Relaxed structures: TiNiGa

In TiNiGa, a fraction x of the Ga atoms was replaced by In. Every composition used one cell of 9 atoms with 3 of these sites, and the atoms and the lattice relaxed.

TiNiGa (P-62m), relaxed in SG4 (VASP):
{"group": "P-62m", "cell": {"a": 6.734, "c": 3.083}, "sites": [["Ga", "3g", 0, 0.2736, 0.5], ["Ni", "1a", 0, 0, 0], ["Ni", "2d", "1/3", "2/3", 0.5], ["Ti", "3f", 0, 0.6075, 0]]}

Ti3Ni3InGa2 (Amm2), relaxed in PBEsol (our DFT code):
{"group": "Amm2", "cell": {"a": 3.131, "b": 11.838, "c": 6.866}, "sites": [["Ga", "4e", 0.5, 0.1377, 0.1354], ["In", "2b", 0.5, 0, 0.727], ["Ni", "2a", 0, 0, 0.0184], ["Ni", "4e", 0.5, 0.1713, 0.4928], ["Ti", "2a", 0, 0, 0.3805], ["Ti", "4d", 0, 0.2036, 0.8089]]}

Ti3Ni3InGa2 (Amm2), relaxed in SG4 (VASP):
{"group": "Amm2", "cell": {"a": 3.126, "b": 11.867, "c": 6.877}, "sites": [["Ga", "4e", 0.5, 0.1378, 0.1353], ["In", "2b", 0.5, 0, 0.7272], ["Ni", "2a", 0, 0, 0.0184], ["Ni", "4e", 0.5, 0.171, 0.4932], ["Ti", "2a", 0, 0, 0.3805], ["Ti", "4d", 0, 0.2033, 0.8084]]}

Ti3Ni3InGa2 (Amm2), relaxed in HSE06 (our DFT code):
{"group": "Amm2", "cell": {"a": 3.143, "b": 11.903, "c": 6.896}, "sites": [["Ga", "4e", 0.5, 0.136, 0.1353], ["In", "2b", 0.5, 0, 0.7272], ["Ni", "2a", 0, 0, 0.0175], ["Ni", "4e", 0.5, 0.173, 0.4934], ["Ti", "2a", 0, 0, 0.3797], ["Ti", "4d", 0, 0.2053, 0.8091]]}

Ti3Ni3In2Ga (Amm2), relaxed in PBEsol (our DFT code):
{"group": "Amm2", "cell": {"a": 3.166, "b": 12.076, "c": 6.99}, "sites": [["Ga", "2b", 0.5, 0, 0.276], ["In", "4e", 0.5, 0.1361, 0.8603], ["Ni", "2a", 0, 0, 0.0235], ["Ni", "4e", 0.5, 0.1617, 0.4916], ["Ti", "2a", 0, 0, 0.5883], ["Ti", "4d", 0, 0.189, 0.2042]]}

Ti3Ni3In2Ga (Amm2), relaxed in SG4 (VASP):
{"group": "Amm2", "cell": {"a": 3.161, "b": 12.095, "c": 7.009}, "sites": [["Ga", "2b", 0.5, 0, 0.2763], ["In", "4e", 0.5, 0.136, 0.8603], ["Ni", "2a", 0, 0, 0.0234], ["Ni", "4e", 0.5, 0.1619, 0.4921], ["Ti", "2a", 0, 0, 0.5885], ["Ti", "4d", 0, 0.1892, 0.2036]]}

TiNiIn (P-62m), relaxed in PBEsol (our DFT code):
{"group": "P-62m", "cell": {"a": 7.107, "c": 3.191}, "sites": [["In", "3g", 0, 0.2761, 0.5], ["Ni", "1a", 0, 0, 0], ["Ni", "2d", "1/3", "2/3", 0.5], ["Ti", "3f", 0, 0.6069, 0]]}

TiNiIn (P-62m), relaxed in SG4 (VASP):
{"group": "P-62m", "cell": {"a": 7.123, "c": 3.187}, "sites": [["In", "3g", 0, 0.2761, 0.5], ["Ni", "1a", 0, 0, 0], ["Ni", "2d", "1/3", "2/3", 0.5], ["Ti", "3f", 0, 0.6071, 0]]}
